Relaxed structures: LaScSb

One point defect at a time was put into LaScSb: Sb-on-Sc antisite; Sb vacancy; Sc-on-La antisite. The perfect cell has 30 atoms. Its lattice was held, and the atoms relaxed.

A neutral Sb-on-Sc antisite in LaScSb (I4/mmm), 30-atom cell, relaxed in PBEsol:
{"group": "C2/m", "cell": {"a": 14.175, "b": 16.508, "c": 10.023, "beta": 135.0}, "sites": [["La", "4g", 0, 0.3234, 0], ["La", "8j", 0.0972, 0.172, 0.4008], ["La", "8j", 0.1938, 0.3267, 0.7899], ["Sb", "2d", 0, 0.5, 0.5], ["Sb", "4g", 0, 0.1212, 0], ["Sb", "8j", 0.1083, 0.3667, 0.3917], ["Sb", "8j", 0.2044, 0.1216, 0.8095], ["Sc", "2c", 0, 0, 0.5], ["Sc", "4i", 0.0896, 0, 0.8895], ["Sc", "4i", 0.0975, 0.5, 0.8672], ["Sc", "4i", 0.1878, 0.5, 0.2786], ["Sc", "4i", 0.2237, 0, 0.3142]]}

A neutral Sb vacancy in LaScSb (I4/mmm), 30-atom cell, relaxed in PBEsol:
{"group": "I4", "cell": {"a": 10.023, "c": 16.508}, "sites": [["La", "2a", 0, 0, 0.2271], ["La", "2a", 0, 0, 0.5741], ["La", "8c", 0.0997, 0.2968, 0.0727], ["La", "8c", 0.1008, 0.3003, 0.7256], ["Sb", "2a", 0, 0, 0.7787], ["Sb", "8c", 0.0984, 0.301, 0.524], ["Sb", "8c", 0.0995, 0.3006, 0.2764], ["Sc", "4b", 0, 0.5, 0.4004], ["Sc", "8c", 0.1003, 0.7977, 0.9001], ["Sc", "8c", 0.1006, 0.8007, 0.4002]]}

A neutral Sc-on-La antisite in LaScSb (I4/mmm), 30-atom cell, relaxed in PBEsol:
{"group": "I4", "cell": {"a": 10.023, "c": 16.508}, "sites": [["La", "2a", 0, 0, 0.5761], ["La", "8c", 0.096, 0.3019, 0.7269], ["La", "8c", 0.0999, 0.3, 0.0747], ["Sb", "2a", 0, 0, 0.0294], ["Sb", "2a", 0, 0, 0.778], ["Sb", "8c", 0.0992, 0.291, 0.2746], ["Sb", "8c", 0.0998, 0.3, 0.5227], ["Sc", "2a", 0, 0, 0.2312], ["Sc", "4b", 0, 0.5, 0.3965], ["Sc", "8c", 0.0957, 0.8057, 0.3986], ["Sc", "8c", 0.1058, 0.8027, 0.9005]]}
